Relaxed structures: Ta3W2C5

Biaxial strain was applied to Ta3W2C5 in the (001) plane. Positive strain is tensile. Indices refer to the conventional cell of the ordered crystal (Immm). On the cubic axes of the simpler crystal in which W and Ta aren't told apart, (001) is of the type {110}. The atoms and the rest of the lattice relaxed, so that the only stress is the imposed one.

Ta3W2C5 (Immm), -1% biaxial strain in the (001) plane, relaxed in PBE:
{"group": "Immm", "cell": {"a": 3.096, "b": 4.389, "c": 15.848}, "sites": [["C", "2b", 0, 0.5, 0.5], ["C", "4j", 0, 0.5, 0.0996], ["C", "4j", 0, 0.5, 0.2998], ["Ta", "2c", 0, 0, 0.5], ["Ta", "4i", 0, 0, 0.3011], ["W", "4i", 0, 0, 0.1019]]}

Ta3W2C5 (Immm), -0.5% biaxial strain in the (001) plane, relaxed in PBE:
{"group": "Immm", "cell": {"a": 3.111, "b": 4.411, "c": 15.791}, "sites": [["C", "2b", 0, 0.5, 0.5], ["C", "4j", 0, 0.5, 0.0996], ["C", "4j", 0, 0.5, 0.3], ["Ta", "2c", 0, 0, 0.5], ["Ta", "4i", 0, 0, 0.301], ["W", "4i", 0, 0, 0.1017]]}

Ta3W2C5 (Immm), +0.5% biaxial strain in the (001) plane, relaxed in PBE:
{"group": "Immm", "cell": {"a": 3.143, "b": 4.456, "c": 15.679}, "sites": [["C", "2b", 0, 0.5, 0.5], ["C", "4j", 0, 0.5, 0.0997], ["C", "4j", 0, 0.5, 0.3002], ["Ta", "2c", 0, 0, 0.5], ["Ta", "4i", 0, 0, 0.3008], ["W", "4i", 0, 0, 0.1014]]}

Ta3W2C5 (Immm), +1% biaxial strain in the (001) plane, relaxed in PBE:
{"group": "Immm", "cell": {"a": 3.158, "b": 4.478, "c": 15.626}, "sites": [["C", "2b", 0, 0.5, 0.5], ["C", "4j", 0, 0.5, 0.0997], ["C", "4j", 0, 0.5, 0.3004], ["Ta", "2c", 0, 0, 0.5], ["Ta", "4i", 0, 0, 0.3006], ["W", "4i", 0, 0, 0.101]]}

Ta3W2C5 (Immm), +1% biaxial strain in the (001) plane, other dimensions held, relaxed in PBE:
{"group": "Immm", "cell": {"a": 3.158, "b": 4.478, "c": 15.735}, "sites": [["C", "2b", 0, 0.5, 0.5], ["C", "4j", 0, 0.5, 0.0997], ["C", "4j", 0, 0.5, 0.3003], ["Ta", "2c", 0, 0, 0.5], ["Ta", "4i", 0, 0, 0.3008], ["W", "4i", 0, 0, 0.1013]]}
